Computed properties of InB3N3As (P3m1)

InB3N3As was derived from InGa3P3As (P3m1; itself made from GaP by substitution) by replacing P by N, then replacing Ga by B.

The geometry is from PBEsol (VASP, 520 eV cutoff) under symmetry constraints.

Computing times, on virtual CPUs of a shared server
Method | k-points | One run
PBEsol (VASP) | 14×14×4 | not given
rSCAN (GPAW) | 14×14×4 | 5.7 min on 8 CPUs
One run is the wall time to compute the 8-atom cell from scratch, at fixed geometry with those k-points, plus any analysis of its bands, orbitals and charges, which differs between methods.

An atom moved by 1.0 Å as the cell relaxed, so its bonds may not be those that it was built with. The cell's proportions changed by 66% as it relaxed. A machine-learned potential finds that this structure, once disturbed, distorts and gains at least 463 meV per atom. The density of states is a broadened average over interpolated bands, and can be 20% or more from the value at the Fermi level itself.

data_InB3N3As
_symmetry_space_group_name_H-M 'P3m1'
_symmetry_Int_Tables_number 156
_cell_length_a 2.707
_cell_length_b 2.707
_cell_length_c 15.141
_cell_angle_alpha 90
_cell_angle_beta 90
_cell_angle_gamma 120
loop_
_atom_site_label
_atom_site_fract_x
_atom_site_fract_y
_atom_site_fract_z
N1 0.6667 0.3333 0.4595
N2 0.3333 0.6667 0.2413
N3 0.6667 0.3333 0.8779
B1 0.6667 0.3333 0.2415
B2 0.6667 0.3333 0.7907
B3 0.3333 0.6667 0.4598
As1 0.3333 0.6667 0.6935
In1 0.3333 0.6667 0.9838

Property | PBEsol
Formation energy (eV/atom) | −0.096
Volume per atom (Å³) | 12.01
Density of states at E_F (states/eV per atom) | 0.15

It has no band gap in PBEsol. The tight-binding model GFN1-xTB disagrees on the volume per atom, giving 12.98 Å³. The machine-learned potential PET-MAD-S 1.6 has no result, as it relaxes the crystal to another structure.